Ti5CoSb2 (I4/mcm)

The starting structure is Materials Project mp-1208246.

VASP relaxed the atoms and the lattice in PBE, with PBE PAW potentials (Ti_pv, Co, Sb), a 520 eV cutoff, Gaussian smearing of 0.1 eV and 6×6×6 k-points along the computed cell's own vectors. The spins are collinear and spin–orbit coupling is left out, so no moment has an orbital part. An atom's moment is the part within a sphere round it, so the atoms' moments needn't add up to the cell's.

Computing times, on virtual CPUs of a shared server
Method | k-points | Work | Runs | Total CPU time
PBE (VASP) | 6×6×6 | 1 cell of 16 atoms, relaxed | 4 | 2.4 h
A total includes any relaxation, mostly from another method's geometry, and further runs for band edges, spin states, other properties or references, whose cells and meshes can differ.

The PBE formation energy is against the pure elements, each relaxed by the same method, and has no fitted corrections. In a test on known compounds, such values lay typically 0.05 eV per atom from measured enthalpies, and over 0.18 in one case of ten. It doesn't show whether the crystal is stable against other compounds.

The crystal is tetragonal, I4/mcm (No. 140), with a = 10.484 Å, c = 5.066 Å. These and the sites are of the conventional cell, and the computed one has 16 atoms.

Element | Site | Position | Spin moment in PBE (μB)
Ti | 4b | 0, 1/2, 1/4 | 0.00
Ti | 16k | 0.2009, 0.0704, 0 | 0.00
Co | 4a | 0, 0, 1/4 | 0.00
Sb | 8h | 0.1641, 0.3359, 0 | 0.00

Property | Method and value
Net spin moment of the 16-atom cell | PBE gives 0.00 μB
Formation energy | PBE gives −0.453 eV/atom
Volume | PBE gives 17.40 Å³ per atom

In PBE the state given has no atom with a moment of 0.1 μB or more, and no gap or one of under 0.1 eV. Its spins started with sizes of 2.5 μB on Co. The crystal was first relaxed from a start with parallel spins, and one other pattern of signs was then tried at that geometry. That ended with much the same moments as the first. An order that wasn't tried may lie lower. The relaxation kept the symmetry of the atoms and their starting spins. Any distortions of under 0.02 Å were then averaged out.